Relaxed structures: WMo8

Biaxial strain was applied to WMo8 in the (100) plane. Positive strain is tensile. The atoms and the rest of the lattice relaxed, so that the only stress is the imposed one.

WMo8 (I4/mmm), relaxed in HSE06:
{"group": "I4/mmm", "cell": {"a": 9.411, "c": 3.14}, "sites": [["Mo", "8h", 0.167, 0.167, 0.5], ["Mo", "8i", 0, 0.3335, 0], ["W", "2a", 0, 0, 0]]}

WMo8 (I4/mmm), +1.2% biaxial strain in the (100) plane, relaxed in r2SCAN:
{"group": "Immm", "cell": {"a": 3.191, "b": 9.388, "c": 9.573}, "sites": [["Mo", "4g", 0, 0.3334, 0], ["Mo", "4i", 0, 0, 0.3334], ["Mo", "8l", 0, 0.3333, 0.3333], ["W", "2a", 0, 0, 0]]}

WMo8 (I4/mmm), +1.2% biaxial strain in the (100) plane, relaxed in PBEsol:
{"group": "Immm", "cell": {"a": 3.171, "b": 9.321, "c": 9.509}, "sites": [["Mo", "4g", 0, 0.3335, 0], ["Mo", "4i", 0, 0, 0.3336], ["Mo", "8l", 0, 0.3332, 0.3333], ["W", "2a", 0, 0, 0]]}

WMo8 (I4/mmm), +1.2% biaxial strain in the (100) plane, relaxed in HSE06:
{"group": "Immm", "cell": {"a": 3.178, "b": 9.345, "c": 9.524}, "sites": [["Mo", "4g", 0, 0.3334, 0], ["Mo", "4i", 0, 0, 0.3335], ["Mo", "8l", 0, 0.333, 0.333], ["W", "2a", 0, 0, 0]]}

WMo8 (I4/mmm), +2.4% biaxial strain in the (100) plane, relaxed in r2SCAN:
{"group": "Immm", "cell": {"a": 3.229, "b": 9.321, "c": 9.686}, "sites": [["Mo", "4g", 0, 0.3333, 0], ["Mo", "4i", 0, 0, 0.3335], ["Mo", "8l", 0, "1/3", 0.3334], ["W", "2a", 0, 0, 0]]}

WMo8 (I4/mmm), +2.4% biaxial strain in the (100) plane, relaxed in PBEsol:
{"group": "Immm", "cell": {"a": 3.209, "b": 9.25, "c": 9.622}, "sites": [["Mo", "4g", 0, 0.3334, 0], ["Mo", "4i", 0, 0, 0.3336], ["Mo", "8l", 0, 0.3333, 0.3333], ["W", "2a", 0, 0, 0]]}

WMo8 (I4/mmm), +2.4% biaxial strain in the (100) plane, relaxed in HSE06:
{"group": "Immm", "cell": {"a": 3.216, "b": 9.283, "c": 9.637}, "sites": [["Mo", "4g", 0, 0.3333, 0], ["Mo", "4i", 0, 0, 0.3335], ["Mo", "8l", 0, 0.3331, 0.3331], ["W", "2a", 0, 0, 0]]}

WMo8 (I4/mmm), +3.6% biaxial strain in the (100) plane, relaxed in r2SCAN:
{"group": "Immm", "cell": {"a": 3.267, "b": 9.253, "c": 9.8}, "sites": [["Mo", "4g", 0, 0.3333, 0], ["Mo", "4i", 0, 0, 0.3334], ["Mo", "8l", 0, 0.3334, 0.3335], ["W", "2a", 0, 0, 0]]}

WMo8 (I4/mmm), +3.6% biaxial strain in the (100) plane, relaxed in PBEsol:
{"group": "Immm", "cell": {"a": 3.246, "b": 9.177, "c": 9.734}, "sites": [["Mo", "4g", 0, 0.3334, 0], ["Mo", "4i", 0, 0, 0.3336], ["Mo", "8l", 0, 0.3333, 0.3334], ["W", "2a", 0, 0, 0]]}

WMo8 (I4/mmm), +3.6% biaxial strain in the (100) plane, relaxed in HSE06:
{"group": "Immm", "cell": {"a": 3.253, "b": 9.22, "c": 9.749}, "sites": [["Mo", "4g", 0, 0.3332, 0], ["Mo", "4i", 0, 0, 0.3335], ["Mo", "8l", 0, 0.3331, 0.3331], ["W", "2a", 0, 0, 0]]}

WMo8 (I4/mmm), +3.6% biaxial strain in the (100) plane, other dimensions held, relaxed in r2SCAN:
{"group": "Immm", "cell": {"a": 3.267, "b": 9.459, "c": 9.8}, "sites": [["Mo", "4g", 0, 0.3332, 0], ["Mo", "4i", 0, 0, 0.3333], ["Mo", "8l", 0, 0.3335, 0.3336], ["W", "2a", 0, 0, 0]]}

WMo8 (I4/mmm), +3.6% biaxial strain in the (100) plane, other dimensions held, relaxed in PBEsol:
{"group": "Immm", "cell": {"a": 3.246, "b": 9.396, "c": 9.734}, "sites": [["Mo", "4g", 0, 0.3334, 0], ["Mo", "4i", 0, 0, 0.3335], ["Mo", "8l", 0, 0.3334, 0.3335], ["W", "2a", 0, 0, 0]]}

WMo8 (I4/mmm), +3.6% biaxial strain in the (100) plane, other dimensions held, relaxed in HSE06:
{"group": "Immm", "cell": {"a": 3.253, "b": 9.411, "c": 9.749}, "sites": [["Mo", "4g", 0, 0.3333, 0], ["Mo", "4i", 0, 0, 0.3334], ["Mo", "8l", 0, 0.3332, 0.3332], ["W", "2a", 0, 0, 0]]}
